Relaxed structures: Cd3SeTe2

Biaxial strain was applied to Cd3SeTe2 in the (100) plane. Positive strain is tensile. Indices refer to the conventional cell of the ordered crystal (C222). On the hexagonal axes of the simpler crystal in which Se and Te aren't told apart, (100) is of the type {11-20}. The atoms and the rest of the lattice relaxed, so that the only stress is the imposed one.

Cd3SeTe2 (C222), relaxed in LDA (VASP):
{"group": "C222", "cell": {"a": 4.457, "b": 7.484, "c": 9.955}, "sites": [["Cd", "2c", 0, 0.5, 0.5], ["Cd", "4k", 0.25, 0.25, 0.1544], ["Se", "2b", 0, 0.5, 0], ["Te", "4k", 0.25, 0.25, 0.675]]}

Cd3SeTe2 (C222), -1.5% biaxial strain in the (100) plane, relaxed in r2SCAN (VASP):
{"group": "C222", "cell": {"a": 4.604, "b": 7.498, "c": 10.112}, "sites": [["Cd", "2c", 0, 0.5, 0.5], ["Cd", "4k", 0.25, 0.25, 0.1562], ["Se", "2b", 0, 0.5, 0], ["Te", "4k", 0.25, 0.25, 0.676]]}

Cd3SeTe2 (C222), -1.5% biaxial strain in the (100) plane, relaxed in PBE (GPAW):
{"group": "C222", "cell": {"a": 4.65, "b": 7.566, "c": 10.094}, "sites": [["Cd", "2c", 0, 0.5, 0.5], ["Cd", "4k", 0.25, 0.25, 0.1566], ["Se", "2b", 0, 0.5, 0], ["Te", "4k", 0.25, 0.25, 0.676]]}

Cd3SeTe2 (C222), -3% biaxial strain in the (100) plane, relaxed in r2SCAN (VASP):
{"group": "C222", "cell": {"a": 4.686, "b": 7.384, "c": 9.958}, "sites": [["Cd", "2c", 0, 0.5, 0.5], ["Cd", "4k", 0.25, 0.25, 0.1579], ["Se", "2b", 0, 0.5, 0], ["Te", "4k", 0.25, 0.25, 0.6775]]}

Cd3SeTe2 (C222), -3% biaxial strain in the (100) plane, relaxed in PBE (GPAW):
{"group": "C222", "cell": {"a": 4.731, "b": 7.45, "c": 9.94}, "sites": [["Cd", "2c", 0, 0.5, 0.5], ["Cd", "4k", 0.25, 0.25, 0.1582], ["Se", "2b", 0, 0.5, 0], ["Te", "4k", 0.25, 0.25, 0.6776]]}

Cd3SeTe2 (C222), -4.5% biaxial strain in the (100) plane, relaxed in r2SCAN (VASP):
{"group": "C222", "cell": {"a": 4.776, "b": 7.27, "c": 9.804}, "sites": [["Cd", "2c", 0, 0.5, 0.5], ["Cd", "4k", 0.25, 0.25, 0.1599], ["Se", "2b", 0, 0.5, 0], ["Te", "4k", 0.25, 0.25, 0.6792]]}

Cd3SeTe2 (C222), -4.5% biaxial strain in the (100) plane, relaxed in PBE (GPAW):
{"group": "C222", "cell": {"a": 4.821, "b": 7.335, "c": 9.786}, "sites": [["Cd", "2c", 0, 0.5, 0.5], ["Cd", "4k", 0.25, 0.25, 0.1601], ["Se", "2b", 0, 0.5, 0], ["Te", "4k", 0.25, 0.25, 0.6794]]}

Cd3SeTe2 (C222), -4.5% biaxial strain in the (100) plane, relaxed in LDA (VASP):
{"group": "C222", "cell": {"a": 4.717, "b": 7.147, "c": 9.507}, "sites": [["Cd", "2c", 0, 0.5, 0.5], ["Cd", "4k", 0.25, 0.25, 0.1604], ["Se", "2b", 0, 0.5, 0], ["Te", "4k", 0.25, 0.25, 0.6803]]}

Cd3SeTe2 (C222), -4.5% biaxial strain in the (100) plane, other dimensions held, relaxed in r2SCAN (VASP):
{"group": "C222", "cell": {"a": 4.527, "b": 7.27, "c": 9.804}, "sites": [["Cd", "2c", 0, 0.5, 0.5], ["Cd", "4k", 0.25, 0.25, 0.1571], ["Se", "2b", 0, 0.5, 0], ["Te", "4k", 0.25, 0.25, 0.677]]}

Cd3SeTe2 (C222), -4.5% biaxial strain in the (100) plane, other dimensions held, relaxed in PBE (GPAW):
{"group": "C222", "cell": {"a": 4.574, "b": 7.335, "c": 9.786}, "sites": [["Cd", "2c", 0, 0.5, 0.5], ["Cd", "4k", 0.25, 0.25, 0.1575], ["Se", "2b", 0, 0.5, 0], ["Te", "4k", 0.25, 0.25, 0.6771]]}
